Relaxed structures: MgZn5O6

One point defect at a time was put into MgZn5O6: Zn vacancy (site 5 of 5); Mg-on-Zn antisite (site 5 of 5); O interstitial. The perfect cell has 36 atoms. Its lattice was held, and the atoms relaxed.

A neutral Zn vacancy (site 5 of 5) in MgZn5O6 (P3m1), 36-atom cell, spin-polarized, relaxed in r2SCAN (VASP):
{"group": "P31m", "cell": {"a": 5.623, "c": 15.593}, "sites": [["Mg", "3c", 0, 0.6645, 0.6649], ["O", "1a", 0, 0, 0.2911], ["O", "1a", 0, 0, 0.6295], ["O", "1a", 0, 0, 0.9733], ["O", "2b", "1/3", "2/3", 0.294], ["O", "2b", "1/3", "2/3", 0.6248], ["O", "2b", "1/3", "2/3", 0.9626], ["O", "3c", 0, 0.6098, 0.7888], ["O", "3c", 0, 0.6631, 0.128], ["O", "3c", 0, 0.669, 0.4595], ["Zn", "1a", 0, 0, 0.163], ["Zn", "1a", 0, 0, 0.503], ["Zn", "2b", "1/3", "2/3", 0.1669], ["Zn", "2b", "1/3", "2/3", 0.4996], ["Zn", "2b", "1/3", "2/3", 0.8366], ["Zn", "3c", 0, 0.6692, 0.333], ["Zn", "3c", 0, 0.6702, 0.9991]]}

A neutral Zn vacancy (site 5 of 5) in MgZn5O6 (P3m1), 36-atom cell, spin-polarized, relaxed in PBEsol (VASP):
{"group": "P31m", "cell": {"a": 5.623, "c": 15.591}, "sites": [["Mg", "3c", 0, 0.6651, 0.6649], ["O", "1a", 0, 0, 0.2913], ["O", "1a", 0, 0, 0.6283], ["O", "1a", 0, 0, 0.9744], ["O", "2b", "1/3", "2/3", 0.2942], ["O", "2b", "1/3", "2/3", 0.6244], ["O", "2b", "1/3", "2/3", 0.9625], ["O", "3c", 0, 0.6131, 0.7892], ["O", "3c", 0, 0.6628, 0.1282], ["O", "3c", 0, 0.6685, 0.4593], ["Zn", "1a", 0, 0, 0.1632], ["Zn", "1a", 0, 0, 0.5023], ["Zn", "2b", "1/3", "2/3", 0.1673], ["Zn", "2b", "1/3", "2/3", 0.4997], ["Zn", "2b", "1/3", "2/3", 0.8358], ["Zn", "3c", 0, 0.6689, 0.333], ["Zn", "3c", 0, 0.6697, 0.9993]]}

A neutral Mg-on-Zn antisite (site 5 of 5) in MgZn5O6 (P3m1), 36-atom cell, relaxed in r2SCAN (VASP):
{"group": "P31m", "cell": {"a": 5.623, "c": 15.593}, "sites": [["Mg", "1a", 0, 0, 0.8327], ["Mg", "3c", 0, 0.6652, 0.6654], ["O", "1a", 0, 0, 0.2937], ["O", "1a", 0, 0, 0.6297], ["O", "1a", 0, 0, 0.9588], ["O", "2b", "1/3", "2/3", 0.2939], ["O", "2b", "1/3", "2/3", 0.6281], ["O", "2b", "1/3", "2/3", 0.9598], ["O", "3c", 0, 0.6667, 0.1268], ["O", "3c", 0, 0.6675, 0.4612], ["O", "3c", 0, 0.669, 0.7921], ["Zn", "1a", 0, 0, 0.1664], ["Zn", "1a", 0, 0, 0.5025], ["Zn", "2b", "1/3", "2/3", 0.1664], ["Zn", "2b", "1/3", "2/3", 0.5007], ["Zn", "2b", "1/3", "2/3", 0.8322], ["Zn", "3c", 0, 0.6671, 0.3336], ["Zn", "3c", 0, 0.6677, 0.9995]]}

A neutral Mg-on-Zn antisite (site 5 of 5) in MgZn5O6 (P3m1), 36-atom cell, relaxed in PBEsol (VASP):
{"group": "P31m", "cell": {"a": 5.623, "c": 15.591}, "sites": [["Mg", "1a", 0, 0, 0.8335], ["Mg", "3c", 0, 0.6653, 0.6649], ["O", "1a", 0, 0, 0.2939], ["O", "1a", 0, 0, 0.6288], ["O", "1a", 0, 0, 0.9599], ["O", "2b", "1/3", "2/3", 0.2942], ["O", "2b", "1/3", "2/3", 0.6275], ["O", "2b", "1/3", "2/3", 0.9596], ["O", "3c", 0, 0.6664, 0.1271], ["O", "3c", 0, 0.6672, 0.4611], ["O", "3c", 0, 0.6684, 0.7919], ["Zn", "1a", 0, 0, 0.1666], ["Zn", "1a", 0, 0, 0.5017], ["Zn", "2b", "1/3", "2/3", 0.1669], ["Zn", "2b", "1/3", "2/3", 0.5008], ["Zn", "2b", "1/3", "2/3", 0.8318], ["Zn", "3c", 0, 0.6669, 0.9998], ["Zn", "3c", 0, 0.667, 0.3338]]}

A neutral O interstitial in MgZn5O6 (P3m1), 36-atom cell, relaxed in r2SCAN (VASP):
37
Lattice="-2.8116 0 -4.8699 -2.8116 0 4.8699 0 15.5934 0" pbc="T T T"
Zn -3.692 0.108 -3.212
O -3.684 2.056 -3.211
Zn -3.683 5.205 -3.216
O -3.683 7.163 -3.226
Mg -3.676 10.366 -3.232
Zn -2.005 13.101 -3.072
Zn -4.612 2.653 -1.571
O -4.616 4.607 -1.584
Zn -4.633 7.802 -1.617
O -4.638 9.757 -1.635
O -4.628 15.028 -1.602
O -3.187 12.191 -0.647
Zn -1.57 13.1 -0.075
O -3.683 1.976 0.034
Zn -1.829 2.649 0.033
O -1.821 4.605 0.03
Zn -3.684 5.256 0.031
O -3.686 7.211 0.018
Zn -1.797 7.804 0.023
O -1.796 9.76 0.025
Mg -3.695 10.309 -0.003
O -1.787 15.043 0.03
Zn -3.684 15.59 0.034
O -4.503 12.192 0.112
Zn -4.609 2.649 1.642
O -4.615 4.604 1.644
O -0.984 12.347 1.563
Zn -4.628 7.804 1.656
O -4.62 9.76 1.655
O -4.636 15.046 1.675
O -3.694 12.346 3.126
Zn -1.92 13.083 3.07
Zn -3.678 0.105 3.277
O -3.682 2.053 3.281
Zn -3.685 5.206 3.277
O -3.687 7.164 3.268
Mg -3.69 10.365 3.268

A neutral O interstitial in MgZn5O6 (P3m1), 36-atom cell, relaxed in PBEsol (VASP):
37
Lattice="-2.8116 0 -4.8698 -2.8116 0 4.8698 0 15.5909 0" pbc="T T T"
Zn -3.695 0.095 -3.23
O -3.687 2.045 -3.223
Zn -3.681 5.211 -3.219
O -3.675 7.167 -3.212
Mg -3.667 10.37 -3.208
Zn -2.005 13.098 -3.086
Zn -4.614 2.649 -1.587
O -4.615 4.606 -1.587
Zn -4.626 7.803 -1.606
O -4.633 9.75 -1.619
O -4.63 15.031 -1.614
O -3.198 12.172 -0.655
Zn -1.594 13.098 -0.077
Zn -3.688 0.016 0.018
O -3.685 1.988 0.022
Zn -1.825 2.646 0.021
O -1.816 4.603 0.029
Zn -3.682 5.252 0.029
O -3.679 7.211 0.034
Zn -1.789 7.809 0.038
O -1.787 9.758 0.049
Mg -3.689 10.286 0.017
O -1.797 15.041 0.012
O -4.515 12.173 0.105
Zn -4.616 2.646 1.632
O -4.614 4.603 1.644
O -0.99 12.357 1.56
Zn -4.62 7.809 1.672
O -4.612 9.758 1.68
O -4.638 15.041 1.653
O -3.701 12.357 3.125
Zn -1.923 13.092 3.075
Zn -3.685 0.095 3.257
O -3.684 2.045 3.268
Zn -3.683 5.211 3.276
O -3.681 7.167 3.284
Mg -3.681 10.37 3.293
